Relaxed structures: TaNbCo6

Biaxial strain was applied to TaNbCo6 in the (0001) plane. Positive strain is tensile. The atoms and the rest of the lattice relaxed, so that the only stress is the imposed one.

TaNbCo6 (P-6m2), -2.4% biaxial strain in the (0001) plane, relaxed in PBEsol (GPAW):
{"group": "P-6m2", "cell": {"a": 4.986, "c": 4.166}, "sites": [["Co", "3j", 0.348, 0.174, 0], ["Co", "3k", 0.5078, 0.0155, 0.5], ["Nb", "1b", 0, 0, 0.5], ["Ta", "1c", "1/3", "2/3", 0]]}

TaNbCo6 (P-6m2), -1.2% biaxial strain in the (0001) plane, relaxed in PBEsol (GPAW):
{"group": "P-6m2", "cell": {"a": 5.047, "c": 4.136}, "sites": [["Co", "3j", 0.3489, 0.1745, 0], ["Co", "3k", 0.5082, 0.0165, 0.5], ["Nb", "1b", 0, 0, 0.5], ["Ta", "1c", "1/3", "2/3", 0]]}

TaNbCo6 (P-6m2), +1.2% biaxial strain in the (0001) plane, relaxed in PBEsol (GPAW):
{"group": "P-6m2", "cell": {"a": 5.17, "c": 4.075}, "sites": [["Co", "3j", 0.3509, 0.1755, 0], ["Co", "3k", 0.5093, 0.0186, 0.5], ["Nb", "1b", 0, 0, 0.5], ["Ta", "1c", "1/3", "2/3", 0]]}

TaNbCo6 (P-6m2), +2.4% biaxial strain in the (0001) plane, relaxed in PBEsol (GPAW):
{"group": "P-6m2", "cell": {"a": 5.231, "c": 4.045}, "sites": [["Co", "3j", 0.352, 0.176, 0], ["Co", "3k", 0.5099, 0.0197, 0.5], ["Nb", "1b", 0, 0, 0.5], ["Ta", "1c", "1/3", "2/3", 0]]}

TaNbCo6 (P-6m2), +2.4% biaxial strain in the (0001) plane, other dimensions held, relaxed in PBEsol (GPAW):
{"group": "P-6m2", "cell": {"a": 5.231, "c": 4.105}, "sites": [["Co", "3j", 0.3517, 0.1759, 0], ["Co", "3k", 0.5097, 0.0193, 0.5], ["Nb", "1b", 0, 0, 0.5], ["Ta", "1c", "1/3", "2/3", 0]]}
